Relaxed structures: Sc4GeS2

In Sc4GeS2, one Ge atom in 4 was replaced by Al or Pb. All runs used one cell of 28 atoms, in which the atoms and the lattice relaxed.

Sc4GeS2 (P21/m), relaxed in r2SCAN+rVV10:
{"group": "P2_1/m", "cell": {"a": 3.724, "b": 12.148, "c": 6.242, "beta": 107.35}, "sites": [["Ge", "2e", 0.1083, 0.75, 0.2171], ["S", "4f", 0.3646, 0.5605, 0.7293], ["Sc", "2a", 0, 0, 0], ["Sc", "2e", 0.4454, 0.75, 0.8915], ["Sc", "4f", 0.2715, 0.123, 0.5427]]}

Sc4GeS2 (P21/m), relaxed in HSE06:
{"group": "P2_1/m", "cell": {"a": 3.731, "b": 12.143, "c": 6.246, "beta": 107.38}, "sites": [["Ge", "2e", 0.109, 0.25, 0.2175], ["S", "4f", 0.3648, 0.0604, 0.7294], ["Sc", "2a", 0, 0, 0], ["Sc", "2e", 0.4458, 0.25, 0.8906], ["Sc", "4f", 0.2713, 0.6225, 0.5429]]}

Sc4GeS2 (P21/m), relaxed in HSEsol:
{"group": "P2_1/m", "cell": {"a": 3.7, "b": 12.036, "c": 6.19, "beta": 107.39}, "sites": [["Ge", "2e", 0.1097, 0.25, 0.2187], ["S", "4f", 0.3648, 0.0607, 0.7296], ["Sc", "2a", 0, 0, 0], ["Sc", "2e", 0.4468, 0.25, 0.8923], ["Sc", "4f", 0.2709, 0.6222, 0.5423]]}

Al substituting for Ge in Sc4GeS2 (P21/m), 1 in 4, relaxed in r2SCAN:
28
Lattice="1.8451 -6.0312 0 -7.3808 -0.0001 0 0 0 -12.2984" pbc="T T T"
Sc -1.843 -6.018 -12.271
Sc -5.537 -6.004 -12.226
S -5.536 -1.634 -11.599
S -1.844 -1.632 -11.589
Sc -3.683 -3.236 -10.828
Sc -0.006 -3.243 -10.837
Al -5.536 -4.792 -9.224
Ge -1.852 -4.704 -9.224
Sc -5.423 -0.818 -9.224
Sc -1.961 -0.77 -9.224
Sc -3.683 -3.236 -7.62
Sc -0.006 -3.243 -7.61
S -1.844 -1.632 -6.858
S -5.536 -1.634 -6.848
Sc -5.537 -6.004 -6.222
Sc -1.843 -6.018 -6.177
S -3.69 -4.4 -5.388
S 0 -4.393 -5.386
Sc -5.53 -2.749 -4.614
Sc -1.85 -2.745 -4.617
Sc -3.688 -5.363 -3.075
Sc -0.001 -5.359 -3.075
Ge -3.689 -1.289 -3.075
Ge 0 -1.295 -3.075
Sc -5.53 -2.749 -1.536
Sc -1.85 -2.745 -1.532
S -3.69 -4.4 -0.761
S 0 -4.393 -0.763

Al substituting for Ge in Sc4GeS2 (P21/m), 1 in 4, relaxed in PBEsol:
28
Lattice="1.8226 -5.9707 0 -7.2892 0.0004 0 0 0 -12.1676" pbc="T T T"
S -5.467 -1.614 -11.467
S -1.822 -1.606 -11.46
Sc -3.633 -3.198 -10.732
Sc -0.011 -3.201 -10.737
Al -5.464 -4.73 -9.126
Ge -1.83 -4.651 -9.126
Sc -5.361 -0.804 -9.126
Sc -1.931 -0.76 -9.126
Sc -3.633 -3.198 -7.52
Sc -0.011 -3.201 -7.514
S -5.467 -1.614 -6.785
S -1.822 -1.606 -6.792
Sc -5.466 -5.966 -6.076
Sc -1.823 -5.969 -6.061
S -3.644 -4.351 -5.321
S 0 -4.346 -5.321
Sc -5.463 -2.724 -4.58
Sc -1.825 -2.721 -4.584
Sc -3.637 -5.312 -3.042
Sc -0.004 -5.309 -3.042
Ge -3.643 -1.286 -3.042
Ge 0 -1.284 -3.042
Sc -5.463 -2.724 -1.504
Sc -1.825 -2.721 -1.5
S -3.644 -4.351 -0.763
S 0 -4.346 -0.762
Sc -5.466 -5.966 -0.008
Sc -1.823 -5.969 -0.023

Al substituting for Ge in Sc4GeS2 (P21/m), 1 in 4, relaxed in r2SCAN+rVV10:
28
Lattice="1.8401 -6.0129 0 -7.3607 -0.0001 0 0 0 -12.2673" pbc="T T T"
Sc -5.522 -5.989 -12.206
Sc -1.839 -5.999 -12.241
S -5.521 -1.629 -11.57
S -1.839 -1.627 -11.56
Sc -3.672 -3.228 -10.801
Sc -0.007 -3.234 -10.809
Al -5.52 -4.776 -9.2
Ge -1.848 -4.693 -9.2
Sc -5.414 -0.818 -9.2
Sc -1.951 -0.769 -9.2
Sc -3.672 -3.228 -7.6
Sc -0.007 -3.234 -7.592
S -5.521 -1.629 -6.831
S -1.839 -1.627 -6.841
Sc -5.522 -5.989 -6.194
Sc -1.839 -5.999 -6.16
S -3.679 -4.385 -5.374
S -0.001 -4.379 -5.372
Sc -5.516 -2.741 -4.601
Sc -1.845 -2.737 -4.605
Sc -3.677 -5.344 -3.067
Sc -0.002 -5.341 -3.067
Ge -3.679 -1.285 -3.067
Ge 0 -1.289 -3.067
Sc -5.516 -2.741 -1.533
Sc -1.845 -2.737 -1.529
S -3.679 -4.385 -0.76
S -0.001 -4.379 -0.761

Al substituting for Ge in Sc4GeS2 (P21/m), 1 in 4, relaxed in HSE06:
28
Lattice="1.8408 -6.0197 0 -7.3652 -0.0006 0 0 0 -12.265" pbc="T T T"
Sc -5.529 -5.999 -12.196
Sc -1.836 -6.006 -12.23
S -5.525 -1.628 -11.569
S -1.84 -1.632 -11.56
Sc -3.679 -3.228 -10.802
Sc -0.002 -3.236 -10.818
Al -5.533 -4.799 -9.199
Ge -1.841 -4.689 -9.199
Sc -5.387 -0.824 -9.199
Sc -1.98 -0.79 -9.199
Sc -3.679 -3.228 -7.596
Sc -0.002 -3.236 -7.58
S -5.525 -1.628 -6.829
S -1.84 -1.632 -6.837
Sc -5.529 -5.999 -6.202
Sc -1.836 -6.006 -6.168
S -3.684 -4.393 -5.376
S 0.002 -4.383 -5.372
Sc -5.517 -2.741 -4.604
Sc -1.847 -2.74 -4.605
Sc -3.672 -5.34 -3.066
Sc -0.011 -5.337 -3.066
Ge -3.682 -1.288 -3.066
Ge 0 -1.285 -3.066
Sc -5.517 -2.741 -1.529
Sc -1.847 -2.74 -1.527
S -3.684 -4.393 -0.756
S 0.002 -4.383 -0.761

Al substituting for Ge in Sc4GeS2 (P21/m), 1 in 4, relaxed in HSEsol:
28
Lattice="1.825 -5.9677 0 -7.3004 -0.0002 0 0 0 -12.1593" pbc="T T T"
Sc -1.821 -5.961 -12.155
Sc 1.821 -5.955 -12.125
S -5.476 -1.611 -11.467
S -1.825 -1.614 -11.459
Sc -3.646 -3.197 -10.715
Sc -0.003 -3.201 -10.731
Al -5.486 -4.753 -9.12
Ge -1.824 -4.641 -9.12
Sc -5.337 -0.811 -9.12
Sc -1.968 -0.781 -9.12
Sc -3.646 -3.197 -7.524
Sc -0.003 -3.201 -7.508
S -5.476 -1.611 -6.772
S -1.825 -1.614 -6.78
Sc -1.821 -5.961 -6.084
Sc 1.821 -5.955 -6.114
S -3.651 -4.353 -5.325
S 0.002 -4.344 -5.321
Sc -5.469 -2.718 -4.569
Sc -1.83 -2.717 -4.57
Sc -3.637 -5.301 -3.04
Sc -0.011 -5.299 -3.04
Ge -3.649 -1.282 -3.04
Ge 0.001 -1.276 -3.04
Sc -5.469 -2.718 -1.511
Sc -1.83 -2.717 -1.509
S -3.651 -4.353 -0.755
S 0.002 -4.344 -0.759

Pb substituting for Ge in Sc4GeS2 (P21/m), 1 in 4, relaxed in r2SCAN:
28
Lattice="1.8825 -5.9958 0 -7.5308 -0.0003 0 0 0 -12.2579" pbc="T T T"
S -1.88 -1.577 -11.561
S -5.653 -1.628 -11.548
Sc -3.699 -3.201 -10.8
Sc -0.065 -3.207 -10.803
Pb -5.639 -4.739 -9.193
Ge -1.89 -4.656 -9.193
Sc -5.493 -0.792 -9.193
Sc -2.041 -0.736 -9.193
Sc -3.699 -3.201 -7.587
Sc -0.065 -3.207 -7.584
S -5.653 -1.628 -6.838
S -1.88 -1.577 -6.825
Sc -3.774 -0.013 -6.039
Sc 0.007 -0.023 -6.019
S -3.766 -4.369 -5.37
S 0 -4.367 -5.372
Sc -5.648 -2.744 -4.608
Sc -1.882 -2.74 -4.606
Sc -3.747 -5.349 -3.064
Sc -0.017 -5.349 -3.064
Ge -3.767 -1.307 -3.064
Ge 0.002 -1.287 -3.064
Sc -5.648 -2.744 -1.521
Sc -1.882 -2.74 -1.523
S -3.766 -4.369 -0.759
S 0 -4.367 -0.757
Sc -3.774 -0.013 -0.09
Sc 0.007 -0.023 -0.11

Pb substituting for Ge in Sc4GeS2 (P21/m), 1 in 4, relaxed in PBEsol:
28
Lattice="1.8478 -5.9549 0 -7.391 0 0 0 0 -12.1643" pbc="T T T"
S -5.548 -1.611 -11.462
S -1.845 -1.566 -11.478
Sc -3.643 -3.163 -10.755
Sc -0.054 -3.166 -10.757
Pb -5.539 -4.726 -9.123
Ge -1.851 -4.606 -9.123
Sc -5.368 -0.813 -9.123
Sc -2.023 -0.785 -9.123
Sc -3.643 -3.163 -7.491
Sc -0.054 -3.166 -7.49
S -5.548 -1.611 -6.785
S -1.845 -1.566 -6.768
Sc -7.384 -0.018 -5.98
Sc -3.704 -0.009 -5.999
S -3.695 -4.338 -5.312
S 0 -4.336 -5.316
Sc -5.542 -2.726 -4.581
Sc -1.848 -2.722 -4.577
Sc -3.68 -5.318 -3.041
Sc -0.013 -5.316 -3.041
Ge -3.696 -1.301 -3.041
Ge 0.002 -1.283 -3.041
Sc -5.542 -2.726 -1.501
Sc -1.848 -2.722 -1.505
S -3.695 -4.338 -0.77
S 0 -4.336 -0.766
Sc -7.384 -0.018 -0.102
Sc -3.704 -0.009 -0.083

Pb substituting for Ge in Sc4GeS2 (P21/m), 1 in 4, relaxed in r2SCAN+rVV10:
28
Lattice="1.8767 -5.9764 0 -7.5078 -0.0004 0 0 0 -12.2262" pbc="T T T"
S -5.636 -1.623 -11.519
S -1.874 -1.573 -11.532
Sc -3.689 -3.19 -10.774
Sc -0.064 -3.195 -10.776
Pb -5.623 -4.726 -9.17
Ge -1.884 -4.641 -9.17
Sc -5.477 -0.793 -9.17
Sc -2.033 -0.741 -9.17
Sc -3.689 -3.19 -7.565
Sc -0.064 -3.195 -7.564
S -5.636 -1.623 -6.82
S -1.874 -1.573 -6.807
Sc -7.5 -0.022 -6.009
Sc -3.763 -0.011 -6.031
S -3.754 -4.355 -5.355
S 0 -4.352 -5.358
Sc -5.63 -2.737 -4.594
Sc -1.877 -2.732 -4.593
Sc -3.737 -5.33 -3.057
Sc -0.016 -5.33 -3.057
Ge -3.755 -1.301 -3.057
Ge 0.002 -1.283 -3.057
Sc -5.63 -2.737 -1.519
Sc -1.877 -2.732 -1.52
S -3.754 -4.355 -0.758
S 0 -4.352 -0.755
Sc -7.5 -0.022 -0.104
Sc -3.763 -0.011 -0.082

Pb substituting for Ge in Sc4GeS2 (P21/m), 1 in 4, relaxed in HSE06:
28
Lattice="1.8819 -5.9763 0 -7.5274 0.0001 0 0 0 -12.2111" pbc="T T T"
S -5.651 -1.622 -11.503
S -1.879 -1.57 -11.516
Sc -3.696 -3.195 -10.76
Sc -0.065 -3.202 -10.765
Pb -5.637 -4.724 -9.158
Ge -1.889 -4.642 -9.158
Sc -5.486 -0.792 -9.158
Sc -2.044 -0.735 -9.158
Sc -3.696 -3.195 -7.557
Sc -0.065 -3.202 -7.552
S -5.651 -1.622 -6.814
S -1.879 -1.57 -6.801
Sc -3.773 -0.012 -6.011
Sc 0.008 -0.024 -5.989
S -3.766 -4.354 -5.351
S 0.002 -4.352 -5.353
Sc -5.647 -2.732 -4.597
Sc -1.88 -2.729 -4.595
Sc -3.737 -5.321 -3.053
Sc -0.025 -5.325 -3.053
Ge -3.766 -1.309 -3.053
Ge 0.003 -1.28 -3.053
Sc -5.647 -2.732 -1.509
Sc -1.88 -2.729 -1.511
S -3.766 -4.354 -0.755
S 0.002 -4.352 -0.753
Sc -3.773 -0.012 -0.095
Sc 0.008 -0.024 -0.117

Pb substituting for Ge in Sc4GeS2 (P21/m), 1 in 4, relaxed in HSEsol:
28
Lattice="1.8681 -5.9163 0 -7.4735 -0.0003 0 0 0 -12.1103" pbc="T T T"
S -5.61 -1.605 -11.404
S -1.865 -1.554 -11.417
Sc -3.674 -3.159 -10.674
Sc -0.062 -3.168 -10.679
Pb -5.598 -4.672 -9.083
Ge -1.875 -4.581 -9.083
Sc -5.445 -0.767 -9.083
Sc -2.031 -0.716 -9.083
Sc -3.674 -3.159 -7.491
Sc -0.062 -3.168 -7.486
S -5.61 -1.605 -6.762
S -1.865 -1.554 -6.748
Sc -7.466 -0.021 -5.95
Sc -3.746 -0.01 -5.972
S -3.738 -4.312 -5.303
S 0.001 -4.311 -5.304
Sc -5.606 -2.71 -4.563
Sc -1.867 -2.706 -4.561
Sc -3.711 -5.282 -3.028
Sc -0.024 -5.285 -3.028
Ge -3.739 -1.306 -3.028
Ge 0.004 -1.276 -3.028
Sc -5.606 -2.71 -1.492
Sc -1.867 -2.706 -1.494
S -3.738 -4.312 -0.752
S 0.001 -4.311 -0.751
Sc -7.466 -0.021 -0.105
Sc -3.746 -0.01 -0.083
